Orthorhombic La2PdIrIn4 from first principles

This crystal was built from LaIrIn2 (Cmcm) by replacing 50% of the Ir by Pd in an ordered pattern.

Method
Our DFT code relaxed the cell in r2SCAN, with our DFT code's soft PAW datasets, plane waves to 500 eV, Gaussian smearing of 0.1 eV. A copy was also relaxed with the hybrid HSE06 (our DFT code) and PBEsol (our DFT code).

Computing times, on virtual CPUs of a shared AMD EPYC server
Method | k-points | One run
r2SCAN (our DFT code) | 10×10×5 | 2.5 min on 1 CPU
PBEsol (our DFT code) | 10×10×5 | 95 s on 1 CPU
SCAN (VASP) | 10×10×5 | not given
HSE06 (our DFT code) | 8×8×4 | 85 s on 8 CPUs
One run is the wall time to compute the 8-atom cell from scratch, at fixed geometry with those k-points, plus any analysis of its bands, orbitals and charges, which differs between methods.

HSE06 tends to make a metal's bands too wide and its moments too large, so a GGA is often nearer to measurement. The density of states is a broadened average over interpolated bands, and can be 20% or more from the value at the Fermi level itself.

Structure
data_La2PdIrIn4
_symmetry_space_group_name_H-M 'Amm2'
_symmetry_Int_Tables_number 38
_cell_length_a 7.833
_cell_length_b 4.558
_cell_length_c 10.57
_cell_angle_alpha 90
_cell_angle_beta 90
_cell_angle_gamma 90
loop_
_atom_site_label
_atom_site_fract_x
_atom_site_fract_y
_atom_site_fract_z
In1 0.3002 0 0.355
In2 0.1973 0 0.6462
La1 0.5 0 0.0695
La2 0 0 0.9319
Pd1 0.5 0 0.7875
Ir1 0 0 0.2087

Stability
At 0 K, r2SCAN finds no imaginary vibration at the zone centre. Its r2SCAN energy of mixing from LaIrIn2 and LaPdIn2 in the Cmcm structure is +7 meV/atom.

Properties
Property | Method and value
Formation energy (eV/atom) | r2SCAN gives −0.730, HSE06 gives −0.766, PBEsol gives −0.637
Volume per atom (Å³) | r2SCAN gives 23.59, HSE06 gives 23.50, PBEsol gives 22.81
Bulk modulus (GPa) | HSE06 gives 83, PBEsol gives 88
Density of states within 0.4 eV of E_F (states/eV per atom) | r2SCAN gives 0.57, HSE06 gives 0.48, PBEsol gives 0.58
Shear modulus (GPa) | HSE06 gives 31, PBEsol gives 29
Debye temperature from elasticity (K) | HSE06 gives 213, PBEsol gives 208

It has no band gap in r2SCAN. It has none in HSE06 either. OFR2 in the program VASP has no result, as it failed a test of convergence.